Relaxed structures: In4P3Sb

In In4P3Sb, every In atom was replaced by Al or Ga. Each began in the structure of In4P3Sb, and the atoms and the lattice relaxed within its symmetry.

Ga4P3Sb (R3m), relaxed in PBEsol:
{"group": "R3m", "cell": {"a": 3.962, "c": 38.968}, "sites": [["Ga", "3a", 0, 0, 0.2519], ["Ga", "3a", 0, 0, 0.5058], ["Ga", "3a", 0, 0, 0.7436], ["Ga", "3a", 0, 0, 0.9981], ["P", "3a", 0, 0, 0.1913], ["P", "3a", 0, 0, 0.6836], ["P", "3a", 0, 0, 0.9374], ["Sb", "3a", 0, 0, 0.4382]]}

Ga4P3Sb (R3m), held on the lattice of In4P3Sb, relaxed in PBEsol:
{"group": "R3m", "cell": {"a": 4.264, "c": 41.984}, "sites": [["Ga", "3a", 0, 0, 0.2522], ["Ga", "3a", 0, 0, 0.5065], ["Ga", "3a", 0, 0, 0.7432], ["Ga", "3a", 0, 0, 0.9977], ["P", "3a", 0, 0, 0.192], ["P", "3a", 0, 0, 0.6839], ["P", "3a", 0, 0, 0.9379], ["Sb", "3a", 0, 0, 0.4366]]}
